Relaxed structures: TiTaV2Ge2

In TiTaV2Ge2, every V atom was replaced by Co, Nb or Mo. Each began in the structure of TiTaV2Ge2, and the atoms and the lattice relaxed within its symmetry.

TiTaV2Ge2 (P4mm), relaxed in LDA (VASP):
{"group": "P4mm", "cell": {"a": 3.527, "c": 7.003}, "sites": [["Ge", "1a", 0, 0, 0.374], ["Ge", "1b", 0.5, 0.5, 0.8969], ["Ta", "1b", 0.5, 0.5, 0.2703], ["Ti", "1a", 0, 0, 0.9988], ["V", "2c", 0, 0.5, 0.6356]]}

TiTaV2Ge2 (P4mm), relaxed in MS-B86bl (VASP):
{"group": "P4mm", "cell": {"a": 3.573, "c": 7.07}, "sites": [["Ge", "1a", 0, 0, 0.3742], ["Ge", "1b", 0.5, 0.5, 0.8964], ["Ta", "1b", 0.5, 0.5, 0.2699], ["Ti", "1a", 0, 0, 0.9997], ["V", "2c", 0, 0.5, 0.6355]]}

TiTaCo2Ge2 (P4mm), relaxed in PBEsol (our DFT code):
{"group": "P4mm", "cell": {"a": 3.651, "c": 6.165}, "sites": [["Co", "2c", 0, 0.5, 0.6367], ["Ge", "1a", 0, 0, 0.3874], ["Ge", "1b", 0.5, 0.5, 0.8831], ["Ta", "1b", 0.5, 0.5, 0.3111], ["Ti", "1a", 0, 0, 0.9562]]}

TiTaCo2Ge2 (P4mm), relaxed in MS-B86bl (VASP):
{"group": "P4mm", "cell": {"a": 3.663, "c": 6.185}, "sites": [["Co", "2c", 0, 0.5, 0.6363], ["Ge", "1a", 0, 0, 0.3906], ["Ge", "1b", 0.5, 0.5, 0.8801], ["Ta", "1b", 0.5, 0.5, 0.3092], ["Ti", "1a", 0, 0, 0.9586]]}

TiTaCo2Ge2 (P4mm), relaxed in LDA (SIESTA):
{"group": "P4mm", "cell": {"a": 3.633, "c": 6.104}, "sites": [["Co", "2c", 0, 0.5, 0.6366], ["Ge", "1a", 0, 0, 0.3841], ["Ge", "1b", 0.5, 0.5, 0.8861], ["Ta", "1b", 0.5, 0.5, 0.3147], ["Ti", "1a", 0, 0, 0.9531]]}

TiTaNb2Ge2 (P4mm), relaxed in PBEsol (our DFT code):
{"group": "P4mm", "cell": {"a": 3.721, "c": 7.22}, "sites": [["Ge", "1a", 0, 0, 0.3569], ["Ge", "1b", 0.5, 0.5, 0.9128], ["Nb", "2c", 0, 0.5, 0.6351], ["Ta", "1b", 0.5, 0.5, 0.2739], ["Ti", "1a", 0, 0, 0.9974]]}

TiTaNb2Ge2 (P4mm), relaxed in MS-B86bl (VASP):
{"group": "P4mm", "cell": {"a": 3.743, "c": 7.245}, "sites": [["Ge", "1a", 0, 0, 0.3583], ["Ge", "1b", 0.5, 0.5, 0.9121], ["Nb", "2c", 0, 0.5, 0.6349], ["Ta", "1b", 0.5, 0.5, 0.2733], ["Ti", "1a", 0, 0, 0.9977]]}

TiTaNb2Ge2 (P4mm), relaxed in LDA (SIESTA):
{"group": "P4mm", "cell": {"a": 3.698, "c": 7.187}, "sites": [["Ge", "1a", 0, 0, 0.3553], ["Ge", "1b", 0.5, 0.5, 0.9143], ["Nb", "2c", 0, 0.5, 0.6353], ["Ta", "1b", 0.5, 0.5, 0.274], ["Ti", "1a", 0, 0, 0.9969]]}

TiTaMo2Ge2 (P4mm), unstable to distortion according to a learned potential, relaxed in PBEsol (our DFT code):
{"group": "P4mm", "cell": {"a": 3.673, "c": 7.024}, "sites": [["Ge", "1a", 0, 0, 0.3541], ["Ge", "1b", 0.5, 0.5, 0.9156], ["Mo", "2c", 0, 0.5, 0.6364], ["Ta", "1b", 0.5, 0.5, 0.2852], ["Ti", "1a", 0, 0, 0.9834]]}

TiTaMo2Ge2 (P4mm), unstable to distortion according to a learned potential, relaxed in LDA (VASP):
{"group": "P4mm", "cell": {"a": 3.652, "c": 7.001}, "sites": [["Ge", "1a", 0, 0, 0.3526], ["Ge", "1b", 0.5, 0.5, 0.917], ["Mo", "2c", 0, 0.5, 0.6367], ["Ta", "1b", 0.5, 0.5, 0.2857], ["Ti", "1a", 0, 0, 0.9825]]}

TiTaMo2Ge2 (P4mm), unstable to distortion according to a learned potential, relaxed in MS-B86bl (VASP):
{"group": "P4mm", "cell": {"a": 3.696, "c": 7.045}, "sites": [["Ge", "1a", 0, 0, 0.3555], ["Ge", "1b", 0.5, 0.5, 0.9148], ["Mo", "2c", 0, 0.5, 0.636], ["Ta", "1b", 0.5, 0.5, 0.2843], ["Ti", "1a", 0, 0, 0.9847]]}

TiTaMo2Ge2 (P4mm), unstable to distortion according to a learned potential, relaxed in HSE06 (our DFT code):
{"group": "P4mm", "cell": {"a": 3.686, "c": 7.032}, "sites": [["Ge", "1a", 0, 0, 0.3564], ["Ge", "1b", 0.5, 0.5, 0.9134], ["Mo", "2c", 0, 0.5, 0.6362], ["Ta", "1b", 0.5, 0.5, 0.2821], ["Ti", "1a", 0, 0, 0.9868]]}

TiTaCo2Ge2 (P4mm), held on the lattice of TiTaV2Ge2, spin-polarized, relaxed in r2SCAN (our DFT code):
{"group": "P4mm", "cell": {"a": 3.574, "c": 7.069}, "sites": [["Co", "2c", 0, 0.5, 0.638], ["Ge", "1a", 0, 0, 0.3892], ["Ge", "1b", 0.5, 0.5, 0.8836], ["Ta", "1b", 0.5, 0.5, 0.2651], ["Ti", "1a", 0, 0, 0.9972]]}

TiTaCo2Ge2 (P4mm), held on the lattice of TiTaV2Ge2, spin-polarized, relaxed in PBEsol (our DFT code):
{"group": "P4mm", "cell": {"a": 3.55, "c": 7.028}, "sites": [["Co", "2c", 0, 0.5, 0.6367], ["Ge", "1a", 0, 0, 0.4023], ["Ge", "1b", 0.5, 0.5, 0.8707], ["Ta", "1b", 0.5, 0.5, 0.2849], ["Ti", "1a", 0, 0, 0.9798]]}

TiTaCo2Ge2 (P4mm), held on the lattice of TiTaV2Ge2, spin-polarized, relaxed in MS-B86bl (VASP):
{"group": "P4mm", "cell": {"a": 3.573, "c": 7.07}, "sites": [["Co", "2c", 0, 0.5, 0.6384], ["Ge", "1a", 0, 0, 0.3916], ["Ge", "1b", 0.5, 0.5, 0.8811], ["Ta", "1b", 0.5, 0.5, 0.2631], ["Ti", "1a", 0, 0, 0.9986]]}

TiTaCo2Ge2 (P4mm), held on the lattice of TiTaV2Ge2, spin-polarized, relaxed in LDA (SIESTA):
{"group": "P4mm", "cell": {"a": 3.526, "c": 6.985}, "sites": [["Co", "2c", 0, 0.5, 0.6363], ["Ge", "1a", 0, 0, 0.4011], ["Ge", "1b", 0.5, 0.5, 0.8719], ["Ta", "1b", 0.5, 0.5, 0.2853], ["Ti", "1a", 0, 0, 0.9803]]}
